Relaxed structures: YScAl2N4

In YScAl2N4, every Y atom was replaced by Ga, In or Bi. Each began in the structure of YScAl2N4, and the atoms and the lattice relaxed within its symmetry.

YScAl2N4 (R-3m), relaxed in PBEsol (VASP):
{"group": "R-3m", "cell": {"a": 3.112, "c": 30.052}, "sites": [["Al", "6c", 0, 0, 0.2474], ["N", "6c", 0, 0, 0.1234], ["N", "6c", 0, 0, 0.3822], ["Sc", "3b", 0, 0, 0.5], ["Y", "3a", 0, 0, 0]]}

BiScAl2N4 (R-3m), held on the lattice of YScAl2N4, relaxed in PBEsol (VASP):
{"group": "R-3m", "cell": {"a": 3.112, "c": 30.051}, "sites": [["Al", "6c", 0, 0, 0.2441], ["Bi", "3a", 0, 0, 0], ["N", "6c", 0, 0, 0.1252], ["N", "6c", 0, 0, 0.3892], ["Sc", "3b", 0, 0, 0.5]]}
